Magnetic moments of Na2MgCoF6 (P4/mmm)

The starting structure is that of K2MgCuF6 (P4/mmm), with Cu replaced by Co, and K replaced by Na.

Method
VASP relaxed the atoms and the lattice in PBE+U, with PBE PAW potentials (F, Na_pv, Mg, Co), a 520 eV cutoff, Gaussian smearing of 0.05 eV, U = 3.32 eV on Co d and 4×4×3 k-points along the computed cell's own vectors. r2SCAN was run once at that geometry, with no U, from the same starting spins. The spins are collinear and spin–orbit coupling is left out, so no moment has an orbital part. An atom's moment is the part within a sphere round it, so the atoms' moments needn't add up to the cell's. In a test, such moments on V to Ni lay typically 0.2 to 0.4 μB from measured ordered moments. In a test, a search of spin orders like the one below ended with antiparallel spins for three in four known antiferromagnets, and with parallel ones for seven in eight ferromagnets.

Computing times, on virtual CPUs of a shared server
Method | k-points | Work | Runs | Total CPU time
PBE+U (VASP) | 4×4×3 | 1 cell of 20 atoms, relaxed | 9 | 1.7 h
r2SCAN (VASP) | 4×4×3 | 1 cell of 20 atoms, fixed geometry | 1 | 35 min
A total includes any relaxation, mostly from another method's geometry, and further runs for band edges, spin states, other properties or references, whose cells and meshes can differ.

A machine-learned potential finds that the relaxed structure, once disturbed, distorts and gains about 59 meV per atom or more. The PBE+U formation energy is against the pure elements, each relaxed by the same method but with no U on Co. It includes the fitted corrections of Wang et al. (2021) that the Materials Project uses: −0.462 eV for each F and −1.638 eV for each Co. In a test on known compounds, such values lay typically 0.05 eV per atom from measured enthalpies, and over 0.18 in one case of ten. It doesn't show whether the crystal is stable against other compounds.

Structure
The crystal is tetragonal (P4/mmm). Its 20-atom cell in POSCAR format:
Na2MgCoF6
1.0
-3.9666 -3.9666 0
-3.9666 3.9666 0
0 0 -8.0882
F Na Mg Co
12 4 2 2
Direct
0 0 0.7432
0 0 0.2568
0.75 0.25 0
0.75 0.25 0.5
0.75 0.75 0
0.75 0.75 0.5
0.5 0.5 0.7432
0.5 0.5 0.2568
0.25 0.75 0
0.25 0.75 0.5
0.25 0.25 0
0.25 0.25 0.5
0.5 0 0.7402
0.5 0 0.2598
0 0.5 0.7402
0 0.5 0.2598
0 0 0.5
0.5 0.5 0.5
0 0 0
0.5 0.5 0

Spin moments in μB, in the same order of atoms:
PBE+U: 0.02 0.02 0.00 0.00 0.00 0.00 −0.02 −0.02 0.00 0.00 0.00 0.00 0.00 0.00 0.00 0.00 0.00 0.00 2.75 −2.75
r2SCAN: 0.02 0.02 0.00 0.00 0.00 0.00 −0.02 −0.02 0.00 0.00 0.00 0.00 0.00 0.00 0.00 0.00 0.00 0.00 2.70 −2.70

Results
Property | Method and value
Net spin moment of the 20-atom cell | PBE+U gives 0.00 μB, r2SCAN gives 0.00 μB
Formation energy | PBE+U gives −3.009 eV/atom
Volume | PBE+U gives 12.73 Å³ per atom

In PBE+U the state given has antiparallel spins that cancel, and a gap at the computed k-points. Its spins started with sizes of 4 μB on Co. The cell was doubled to hold this order. The crystal was first relaxed from a start with parallel spins, and two other patterns of signs were then tried at that geometry. The lower lay 55 meV per atom of Co below the first state, so it was relaxed in its turn and is the one given. The first had parallel spins, with a net moment of 6.00 μB for this cell. An order that wasn't tried may lie lower. The relaxation kept the symmetry of the atoms and their starting spins. Any distortions of under 0.02 Å were then averaged out.